Relaxed structures: GaSb

In GaSb, one Sb atom in 16 was replaced by Sn or Te. All runs used one cell of 32 atoms, in which the atoms and the lattice relaxed.

Sn substituting for Sb in GaSb (F-43m), 1 in 16, relaxed in r2SCAN (VASP):
{"group": "I-43m", "cell": {"a": 12.261}, "sites": [["Ga", "8c", 0.123, 0.123, 0.123], ["Ga", "24g", 0.1248, 0.1248, 0.6255], ["Sb", "6b", 0, 0, 0.5], ["Sb", "24g", 0.0011, 0.25, 0.25], ["Sn", "2a", 0, 0, 0]]}

Te substituting for Sb in GaSb (F-43m), 1 in 16, relaxed in r2SCAN (VASP):
{"group": "I-43m", "cell": {"a": 12.324}, "sites": [["Ga", "8c", 0.1295, 0.1295, 0.1295], ["Ga", "24g", 0.1244, 0.3752, 0.3752], ["Sb", "6b", 0, 0, 0.5], ["Sb", "24g", 0.0014, 0.2506, 0.7494], ["Te", "2a", 0, 0, 0]]}
